Crystal record: Ni2CuGa (P4/mmm)

This crystal was modelled from Pt2CuGa (P4/mmm) by replacing Pt by Ni.

Method
We optimised the atoms and lattice with plane-wave r2SCAN in our DFT code, keeping the symmetry. We then ran RPA@r2SCAN (VASP) on the result. For comparison we relaxed it with the hybrid HSE06 (our DFT code) and PBEsol (our DFT code).

Computing times, on virtual CPUs of a shared AMD EPYC server
Method | k-points | One run
r2SCAN (our DFT code) | 10×10×11 | 35 s on 1 CPU
r2SCAN (GPAW) | 10×10×11 | not given
PBEsol (our DFT code) | 10×10×11 | 24 s on 1 CPU
mBEEF (VASP) | 10×10×11 | not given
r2SCAN (our DFT code, second run) | 10×10×11 | 86 s on 1 CPU
HSE06 (our DFT code) | 8×8×9 | 57 s on 2 CPUs
RPA@r2SCAN (VASP) | n/a | not given
PBEsol+DMFT (w2dynamics) | 20×18×18 | not given
One run is the wall time to compute the 4-atom cell from scratch, at fixed geometry with those k-points, plus any analysis of its bands, orbitals and charges, which differs between methods. The RPA's time for a cell covers about twenty starts of its program, on the primitive cell and several k-meshes, which count as one run. DMFT's k-points and times are for primitive cells, which can have fewer atoms, and one run covers its bands and all the iterations of its loop.

The properties listed below are for a state with no moment on Ni. The RPA's numerical error is about 5 meV per atom in a crystal with a clear gap and 15 in one without, or at times three times that, so it doesn't resolve smaller differences. Its formation energies count from magnetic elements whose own energies can be 0.1 to 0.2 eV per atom off. The Fermi velocity is from interpolated bands, which at times puts it 10 to 20% too low. HSE06 tends to make a metal's bands too wide and its moments too large, so a GGA is often nearer to measurement. The density of states is a broadened average over interpolated bands, and can be 20% or more from the value at the Fermi level itself.

Structure
The crystal is tetragonal (P4/mmm). Its primitive cell in POSCAR format:
Ni2CuGa
1.0
3.6727 0 0
0 3.6727 0
0 0 3.3552
Cu Ga Ni
1 1 2
Direct
0 0 0
0.5 0.5 0
0.5 0 0.5
0 0.5 0.5

Stability
At 0 K, PBEsol finds no imaginary vibration at the zone centre.

Properties
Property | r2SCAN | HSE06 | PBEsol | RPA@r2SCAN
Formation energy (eV/atom) | −0.256 | −0.266 | −0.301 | −0.271
Volume per atom (Å³) | 11.31 | 11.47 | 11.23 | n/a
Bulk modulus (GPa) | n/a | 173 | 192 | n/a
Density of states at E_F (states/eV per atom) | 0.30 | 0.18 | 0.31 | n/a
Shear modulus (GPa) | n/a | 72 | 84 | n/a
Debye temperature from elasticity (K) | n/a | 417 | 448 | n/a
Highest phonon at Γ (cm⁻¹) | n/a | 271 | 279 | n/a
Mean Fermi velocity (10⁵ m/s) | 4.0 | 6.3 | 3.8 | n/a

It has no band gap in r2SCAN, and the states at the Fermi level are mainly Ni d. It has none in HSE06 either. With 13×13×14 k-points in place of 10×10×11, r2SCAN gives a mean Fermi velocity of 4.4 × 10⁵ m/s. Dynamical mean-field theory (PBEsol+DMFT in w2dynamics; U = 8.5 eV and J = 0.93 eV on Ni d) describes the paramagnet at 600 K. Such results depend on U and J. The paramagnet is a Fermi liquid. It has a mass enhancement of 1.3 and no large unscreened d moment.